Relaxed structures: Sc6HfZr

In Sc6HfZr, every Hf atom was replaced by Ti, Nb or Ta. Each began in the structure of Sc6HfZr, and the atoms and the lattice relaxed within its symmetry.

Sc6ZrTi (Pmm2), spin-polarized, relaxed in PBEsol:
{"group": "Pmm2", "cell": {"a": 5.0, "b": 6.418, "c": 5.579}, "sites": [["Sc", "1a", 0, 0, 0.846], ["Sc", "1d", 0.5, 0.5, 0.1598], ["Sc", "2g", 0, 0.2469, 0.3313], ["Sc", "2h", 0.5, 0.2464, 0.6674], ["Ti", "1c", 0.5, 0, 0.1666], ["Zr", "1b", 0, 0.5, 0.8301]]}

Sc6ZrNb (Pmm2), relaxed in PBEsol:
{"group": "Pmm2", "cell": {"a": 5.016, "b": 6.368, "c": 5.548}, "sites": [["Nb", "1c", 0.5, 0, 0.1626], ["Sc", "1a", 0, 0, 0.8543], ["Sc", "1d", 0.5, 0.5, 0.1631], ["Sc", "2g", 0, 0.2455, 0.3324], ["Sc", "2h", 0.5, 0.2421, 0.6641], ["Zr", "1b", 0, 0.5, 0.827]]}

Sc6ZrTa (Pmm2), relaxed in PBEsol:
{"group": "Pmm2", "cell": {"a": 5.002, "b": 6.368, "c": 5.546}, "sites": [["Sc", "1a", 0, 0, 0.8546], ["Sc", "1d", 0.5, 0.5, 0.1637], ["Sc", "2g", 0, 0.2441, 0.3309], ["Sc", "2h", 0.5, 0.2411, 0.6641], ["Ta", "1c", 0.5, 0, 0.1649], ["Zr", "1b", 0, 0.5, 0.8268]]}
